Orthorhombic EuNdTbO4 from first principles

The starting structure is that of SrTb2O4 (Pnma), with Sr replaced by Eu, and the Tb on one of its sites replaced by Nd.

Method
VASP relaxed the atoms and the lattice in PBE+U, with PBE PAW potentials (O, Nd_3, Eu, Tb_3), a 520 eV cutoff, Gaussian smearing of 0.05 eV, U = 6 eV on Eu f and 2×7×2 k-points along the computed cell's own vectors. The spins are collinear and spin–orbit coupling is left out, so no moment has an orbital part. An atom's moment is the part within a sphere round it, so the atoms' moments needn't add up to the cell's. In a test, a search of spin orders like the one below ended with antiparallel spins for three in four known antiferromagnets, and with parallel ones for seven in eight ferromagnets.

Computing times, on virtual CPUs of a shared Intel Xeon server
Method | k-points | Work | Runs | Total CPU time
PBE+U (VASP) | 2×7×2 | 1 cell of 28 atoms, relaxed | 5 | 30 h
A total includes any relaxation, mostly from another method's geometry, and further runs for band edges, spin states, other properties or references, whose cells and meshes can differ.

The 4f electrons of Nd are frozen in the core, as in Nd³⁺, so no computed moment includes theirs. By Hund's rules the free ion has 3.27 μB, from spin and orbit together, and a crystal's field can lower that. The 4f electrons of Tb are frozen in the core, as in Tb³⁺, so no computed moment includes theirs. By Hund's rules the free ion has 9 μB, from spin and orbit together, and a crystal's field can lower that. The PBE+U formation energy is against the pure elements, each relaxed by the same method. It includes the fitted corrections of Wang et al. (2021) that the Materials Project uses: −0.687 eV for each O. In a test on known compounds, such values lay typically 0.05 eV per atom from measured enthalpies, and over 0.18 in one case of ten. It doesn't show whether the crystal is stable against other compounds.

Structure
The crystal is orthorhombic, Pnma (No. 62), with a = 10.098 Å, b = 3.521 Å, c = 12.238 Å. These and the sites are of the conventional cell, and the computed one has 28 atoms.

Element | Site | Position | Spin moment in PBE+U, without the 4f electrons of Nd and Tb (μB)
O | 4c | 0.0693, 1/4, 0.0832 | −0.02
O | 4c | 0.0049, 1/4, 0.7097 | −0.01
O | 4c | 0.3660, 1/4, 0.0112 | −0.02
O | 4c | 0.2719, 1/4, 0.3142 | −0.02
Nd | 4c | 0.0949, 1/4, 0.8903 | 0.01
Eu | 4c | 0.2462, 3/4, 0.1473 | 6.72
Tb | 4c | 0.0658, 1/4, 0.3863 | 0.00

Results
Net spin moment of the 28-atom cell, without the 4f electrons of Nd and Tb: PBE+U gives 28.00 μB
Formation energy: PBE+U gives −3.632 eV/atom
Volume: PBE+U gives 15.54 Å³ per atom

In PBE+U the state given has parallel spins, and a gap at the computed k-points. Its spins started with sizes of 7 μB on Eu. The crystal was first relaxed from a start with parallel spins, and two other patterns of signs were then tried at that geometry. The first state is the one given. The nearest other had antiparallel spins that cancel, and lay within 1 meV per atom of Eu of it, above or below. So small a difference leaves the true order open. The relaxation kept the symmetry of the atoms and their starting spins. Any distortions of under 0.02 Å were then averaged out.